Relaxed structures: CaIrO3

Hydrostatic pressure was applied to CaIrO3. The atoms and the lattice relaxed at each pressure.

CaIrO3 (Cmcm), spin-polarized, relaxed in optB88-vdW (SIESTA):
{"group": "Cmcm", "cell": {"a": 3.203, "b": 9.826, "c": 7.338}, "sites": [["Ca", "4c", 0, 0.2499, 0.25], ["Ir", "4b", 0, 0.5, 0], ["O", "4c", 0, 0.4227, 0.75], ["O", "8f", 0, 0.1274, 0.5498]]}

CaIrO3 (Cmcm), at 4 GPa, spin-polarized, relaxed in PBE (VASP):
{"group": "Cmcm", "cell": {"a": 3.195, "b": 9.755, "c": 7.311}, "sites": [["Ca", "4c", 0, 0.2518, 0.25], ["Ir", "4b", 0, 0.5, 0], ["O", "4c", 0, 0.4212, 0.75], ["O", "8f", 0, 0.1264, 0.5503]]}

CaIrO3 (Cmcm), at 4 GPa, spin-polarized, relaxed in optB88-vdW (SIESTA):
{"group": "Cmcm", "cell": {"a": 3.183, "b": 9.72, "c": 7.296}, "sites": [["Ca", "4c", 0, 0.2507, 0.25], ["Ir", "4b", 0, 0.5, 0], ["O", "4c", 0, 0.4228, 0.75], ["O", "8f", 0, 0.1288, 0.5501]]}

CaIrO3 (Cmcm), at 8 GPa, spin-polarized, relaxed in PBE (VASP):
{"group": "Cmcm", "cell": {"a": 3.177, "b": 9.653, "c": 7.271}, "sites": [["Ca", "4c", 0, 0.2525, 0.25], ["Ir", "4b", 0, 0.5, 0], ["O", "4c", 0, 0.4212, 0.75], ["O", "8f", 0, 0.1277, 0.5505]]}

CaIrO3 (Cmcm), at 8 GPa, spin-polarized, relaxed in optB88-vdW (SIESTA) (doubtful):
{"group": "Cmcm", "cell": {"a": 3.164, "b": 9.625, "c": 7.258}, "sites": [["Ca", "4c", 0, 0.2513, 0.25], ["Ir", "4b", 0, 0.5, 0], ["O", "4c", 0, 0.4229, 0.75], ["O", "8f", 0, 0.1301, 0.5501]]}

CaIrO3 (Cmcm), at 12 GPa, spin-polarized, relaxed in PBE (VASP):
{"group": "Cmcm", "cell": {"a": 3.16, "b": 9.557, "c": 7.237}, "sites": [["Ca", "4c", 0, 0.2531, 0.25], ["Ir", "4b", 0, 0.5, 0], ["O", "4c", 0, 0.4213, 0.75], ["O", "8f", 0, 0.129, 0.5506]]}

CaIrO3 (Cmcm), at 12 GPa, spin-polarized, relaxed in optB88-vdW (SIESTA) (doubtful):
{"group": "Cmcm", "cell": {"a": 3.147, "b": 9.536, "c": 7.226}, "sites": [["Ca", "4c", 0, 0.2519, 0.25], ["Ir", "4b", 0, 0.5, 0], ["O", "4c", 0, 0.4231, 0.75], ["O", "8f", 0, 0.1314, 0.5501]]}

CaIrO3 (Cmcm), at 16 GPa, spin-polarized, relaxed in PBE (VASP):
{"group": "Cmcm", "cell": {"a": 3.145, "b": 9.465, "c": 7.209}, "sites": [["Ca", "4c", 0, 0.2535, 0.25], ["Ir", "4b", 0, 0.5, 0], ["O", "4c", 0, 0.4215, 0.75], ["O", "8f", 0, 0.1303, 0.5506]]}

CaIrO3 (Cmcm), at 16 GPa, spin-polarized, relaxed in optB88-vdW (SIESTA) (doubtful):
{"group": "Cmcm", "cell": {"a": 3.131, "b": 9.456, "c": 7.197}, "sites": [["Ca", "4c", 0, 0.2524, 0.25], ["Ir", "4b", 0, 0.5, 0], ["O", "4c", 0, 0.4232, 0.75], ["O", "8f", 0, 0.1325, 0.5503]]}
